Relaxed structures: Sn3Ge3Si2

In Sn3Ge3Si2, every Sn atom was replaced by C or Pb. Each began in the structure of Sn3Ge3Si2, and the atoms and the lattice relaxed within its symmetry.

Sn3Ge3Si2 (Pmm2), relaxed in r2SCAN (our DFT code):
{"group": "Pmm2", "cell": {"a": 4.189, "b": 4.218, "c": 11.978}, "sites": [["Ge", "1a", 0, 0, 0.4893], ["Ge", "1b", 0, 0.5, 0.3746], ["Ge", "1c", 0.5, 0, 0.604], ["Si", "1a", 0, 0, 0.0102], ["Si", "1d", 0.5, 0.5, 0.2648], ["Sn", "1b", 0, 0.5, 0.885], ["Sn", "1c", 0.5, 0, 0.1378], ["Sn", "1d", 0.5, 0.5, 0.7342]]}

Sn3Ge3Si2 (Pmm2), relaxed in optPBE-vdW (VASP):
{"group": "Pmm2", "cell": {"a": 4.246, "b": 4.285, "c": 12.18}, "sites": [["Ge", "1a", 0, 0, 0.4887], ["Ge", "1b", 0, 0.5, 0.3739], ["Ge", "1c", 0.5, 0, 0.6042], ["Si", "1a", 0, 0, 0.0106], ["Si", "1d", 0.5, 0.5, 0.264], ["Sn", "1b", 0, 0.5, 0.8861], ["Sn", "1c", 0.5, 0, 0.1381], ["Sn", "1d", 0.5, 0.5, 0.7345]]}

C3Ge3Si2 (Pmm2), unstable to distortion according to a learned potential, relaxed in r2SCAN (our DFT code):
{"group": "Pmm2", "cell": {"a": 2.851, "b": 3.084, "c": 13.167}, "sites": [["C", "1b", 0, 0.5, 0.8915], ["C", "1c", 0.5, 0, 0.0623], ["C", "1d", 0.5, 0.5, 0.8255], ["Ge", "1a", 0, 0, 0.5693], ["Ge", "1b", 0, 0.5, 0.3008], ["Ge", "1c", 0.5, 0, 0.7314], ["Si", "1a", 0, 0, 0.9752], ["Si", "1d", 0.5, 0.5, 0.1441]]}

C3Ge3Si2 (Pmm2), unstable to distortion according to a learned potential, relaxed in PBEsol (our DFT code):
{"group": "Pmm2", "cell": {"a": 2.826, "b": 3.064, "c": 12.855}, "sites": [["C", "1b", 0, 0.5, 0.8891], ["C", "1c", 0.5, 0, 0.0665], ["C", "1d", 0.5, 0.5, 0.8238], ["Ge", "1a", 0, 0, 0.5561], ["Ge", "1b", 0, 0.5, 0.3129], ["Ge", "1c", 0.5, 0, 0.7249], ["Si", "1a", 0, 0, 0.9763], ["Si", "1d", 0.5, 0.5, 0.1505]]}

C3Ge3Si2 (Pmm2), unstable to distortion according to a learned potential, relaxed in optPBE-vdW (VASP):
{"group": "Pmm2", "cell": {"a": 2.88, "b": 3.115, "c": 13.186}, "sites": [["C", "1b", 0, 0.5, 0.8917], ["C", "1c", 0.5, 0, 0.0631], ["C", "1d", 0.5, 0.5, 0.8255], ["Ge", "1a", 0, 0, 0.5642], ["Ge", "1b", 0, 0.5, 0.3047], ["Ge", "1c", 0.5, 0, 0.7297], ["Si", "1a", 0, 0, 0.9756], ["Si", "1d", 0.5, 0.5, 0.1455]]}

Pb3Ge3Si2 (Pmm2), relaxed in PBEsol (our DFT code):
{"group": "Pmm2", "cell": {"a": 4.157, "b": 4.323, "c": 12.577}, "sites": [["Ge", "1a", 0, 0, 0.4828], ["Ge", "1b", 0, 0.5, 0.3761], ["Ge", "1c", 0.5, 0, 0.5932], ["Pb", "1b", 0, 0.5, 0.8918], ["Pb", "1c", 0.5, 0, 0.1463], ["Pb", "1d", 0.5, 0.5, 0.7234], ["Si", "1a", 0, 0, 0.0151], ["Si", "1d", 0.5, 0.5, 0.2713]]}

Pb3Ge3Si2 (Pmm2), relaxed in optPBE-vdW (VASP):
{"group": "Pmm2", "cell": {"a": 4.224, "b": 4.407, "c": 12.921}, "sites": [["Ge", "1a", 0, 0, 0.482], ["Ge", "1b", 0, 0.5, 0.3753], ["Ge", "1c", 0.5, 0, 0.5922], ["Pb", "1b", 0, 0.5, 0.8932], ["Pb", "1c", 0.5, 0, 0.147], ["Pb", "1d", 0.5, 0.5, 0.7226], ["Si", "1a", 0, 0, 0.0163], ["Si", "1d", 0.5, 0.5, 0.2714]]}

Pb3Ge3Si2 (Pmm2), held on the lattice of Sn3Ge3Si2, relaxed in r2SCAN (our DFT code):
{"group": "Pmm2", "cell": {"a": 4.188, "b": 4.228, "c": 11.959}, "sites": [["Ge", "1a", 0, 0, 0.4839], ["Ge", "1b", 0, 0.5, 0.3757], ["Ge", "1c", 0.5, 0, 0.5921], ["Pb", "1b", 0, 0.5, 0.8897], ["Pb", "1c", 0.5, 0, 0.1455], ["Pb", "1d", 0.5, 0.5, 0.7245], ["Si", "1a", 0, 0, 0.0154], ["Si", "1d", 0.5, 0.5, 0.2733]]}

Pb3Ge3Si2 (Pmm2), held on the lattice of Sn3Ge3Si2, relaxed in PBEsol (our DFT code):
{"group": "Pmm2", "cell": {"a": 4.176, "b": 4.224, "c": 11.937}, "sites": [["Ge", "1a", 0, 0, 0.4833], ["Ge", "1b", 0, 0.5, 0.3758], ["Ge", "1c", 0.5, 0, 0.5914], ["Pb", "1b", 0, 0.5, 0.89], ["Pb", "1c", 0.5, 0, 0.1461], ["Pb", "1d", 0.5, 0.5, 0.7239], ["Si", "1a", 0, 0, 0.0158], ["Si", "1d", 0.5, 0.5, 0.2737]]}

Pb3Ge3Si2 (Pmm2), held on the lattice of Sn3Ge3Si2, relaxed in optPBE-vdW (VASP):
{"group": "Pmm2", "cell": {"a": 4.247, "b": 4.295, "c": 12.164}, "sites": [["Ge", "1a", 0, 0, 0.4832], ["Ge", "1b", 0, 0.5, 0.3753], ["Ge", "1c", 0.5, 0, 0.5915], ["Pb", "1b", 0, 0.5, 0.8906], ["Pb", "1c", 0.5, 0, 0.1459], ["Pb", "1d", 0.5, 0.5, 0.7242], ["Si", "1a", 0, 0, 0.0162], ["Si", "1d", 0.5, 0.5, 0.2732]]}
